Computed properties of In2Al2SeS3 (C2/m)

In2Al2SeS3 was derived from InAlS2 (C2/m) by replacing 25% of the S by Se in an ordered pattern, then rearranging the Se and S atoms into a pattern of space group C2/m.

Method
VASP relaxed the cell in r2SCAN, with PBE PAW potentials (Al, S, Se, In_d), a 450 eV cutoff, Gaussian smearing of 0.1 eV. A copy was also relaxed with PBEsol (GPAW) and the machine-learned potential MACE-MPA-0.

Computing times, on virtual CPUs of a shared Intel Xeon server
Method | k-points | One run
r2SCAN (VASP) | 6×6×2 | not given
r2SCAN (GPAW) | 6×6×2 | 6.5 min on 8 CPUs
PBEsol (GPAW) | 6×6×2 | 2.9 min on 8 CPUs
MVS (VASP) | 6×6×2 | not given
MACE-MPA-0 | n/a | under 1 s on 1 CPU
One run is the wall time to compute the 16-atom cell from scratch, at fixed geometry with those k-points, plus any analysis of its bands, orbitals and charges, which differs between methods.

The formation energy's elemental references include the S8 molecule. The density of states is a broadened average over interpolated bands, and can be 20% or more from the value at the Fermi level itself. The k-mesh alone can make changes of about 3% in the density of states, so its trend here is hardly resolved.

Structure
data_In2Al2SeS3
_symmetry_space_group_name_H-M 'C2/m'
_symmetry_Int_Tables_number 12
_cell_length_a 10.782
_cell_length_b 5.845
_cell_length_c 13.32
_cell_angle_alpha 90
_cell_angle_beta 92.17
_cell_angle_gamma 90
loop_
_atom_site_label
_atom_site_fract_x
_atom_site_fract_y
_atom_site_fract_z
Al1 0.496 0.25 0.2484
S1 0.0134 0 0.6227
S2 0.0089 0 0.1204
Se1 0.6686 0 0.2664
S3 0.3402 0 0.2273
In1 0.2321 0 0.5277
In2 0.2304 0 0.026

Stability
At 0 K, MACE-MPA-0 finds no imaginary vibration in a supercell of 64 atoms.

Properties
Property | Method and value
Formation energy (eV/atom) | r2SCAN gives −0.925, PBEsol gives −0.742, MACE-MPA-0 gives −0.757
Volume per atom (Å³) | r2SCAN gives 26.21, PBEsol gives 25.13, MACE-MPA-0 gives 28.14
Bulk modulus (GPa) | MACE-MPA-0 gives 18
Density of states within 0.4 eV of E_F (states/eV per atom) | r2SCAN gives 0.07, PBEsol gives 0.08

It has no band gap in r2SCAN, and the states at the Fermi level are mainly In p and In s. MVS in the program VASP disagrees on the band gap, giving 0.45 eV.